Relaxed structures: WTiC2

Films of WTiC2 with (11-20) faces were cut to different thicknesses. Each has the bulk's composition, and bare surfaces. Indices refer to the conventional cell of the ordered crystal (R-3m). On the cubic axes of the simpler crystal in which Ti and W aren't told apart, (11-20) is of the type {110}. The in-plane lattice was held at the bulk's, and all atoms relaxed.

The (11-20) surface of WTiC2 (R-3m), 4.6 Å film, relaxed in PBEsol:
12
Lattice="5.2938 0 0 -1.7487 4.9712 0 0 0 16.0425" pbc="T T F"
C 0.826 1.282 6.466
C 2.72 3.689 6.466
Ti 2.647 0 6.622
W -0.874 2.486 6.693
W 0 0 8.021
C 3.521 1.234 8.021
Ti 1.773 2.486 8.021
C 0.024 3.738 8.021
W -0.874 2.486 9.35
Ti 2.647 0 9.42
C 0.826 1.282 9.577
C 2.72 3.689 9.577

The (11-20) surface of WTiC2 (R-3m), 6.1 Å film, relaxed in PBEsol:
16
Lattice="5.2938 0 0 -1.7487 4.9712 0 0 0 17.5638" pbc="T T F"
C 0.804 1.307 6.469
C 2.741 3.664 6.469
Ti 2.647 0 6.637
W -0.874 2.486 6.746
W 0 0 7.922
C 3.518 1.225 8.008
Ti 1.773 2.486 7.969
C 0.027 3.746 8.008
Ti 2.647 0 9.595
C 0.901 1.261 9.556
W -0.874 2.486 9.642
C 2.644 3.711 9.556
W 0 0 10.818
Ti 1.773 2.486 10.927
C 3.615 1.178 11.095
C -0.07 3.793 11.095

The (11-20) surface of WTiC2 (R-3m), 7.6 Å film, relaxed in PBEsol:
20
Lattice="5.2938 0 0 -1.7487 4.9712 0 0 0 19.0851" pbc="T T F"
C 0.808 1.304 6.453
C 2.738 3.667 6.453
Ti 2.647 0 6.64
W -0.874 2.486 6.733
W 0 0 7.912
C 3.517 1.233 8.011
Ti 1.773 2.486 7.99
C 0.028 3.738 8.011
Ti 2.647 0 9.543
C 0.886 1.228 9.543
W -0.874 2.486 9.543
C 2.66 3.743 9.543
C 3.517 1.233 11.074
Ti 1.773 2.486 11.095
C 0.028 3.738 11.074
W 0 0 11.173
Ti 2.647 0 12.445
W -0.874 2.486 12.353
C 0.808 1.304 12.632
C 2.738 3.667 12.632

The (11-20) surface of WTiC2 (R-3m), 9.1 Å film, relaxed in PBEsol:
24
Lattice="5.2938 0 0 -1.7487 4.9712 0 0 0 20.6064" pbc="T T F"
C 0.798 1.308 6.438
C 2.747 3.663 6.438
Ti 2.647 0 6.623
W -0.874 2.486 6.734
W 0 0 7.911
C 3.509 1.218 8.008
Ti 1.773 2.486 7.997
C 0.036 3.753 8.008
Ti 2.647 0 9.54
C 0.886 1.229 9.535
W -0.874 2.486 9.514
C 2.659 3.742 9.535
W 0 0 11.093
C 3.533 1.256 11.072
Ti 1.773 2.486 11.067
C 0.012 3.715 11.072
Ti 2.647 0 12.61
C 0.911 1.267 12.599
C 2.634 3.704 12.599
W -0.874 2.486 12.695
W 0 0 13.873
Ti 1.773 2.486 13.984
C 3.621 1.178 14.169
C -0.076 3.794 14.169
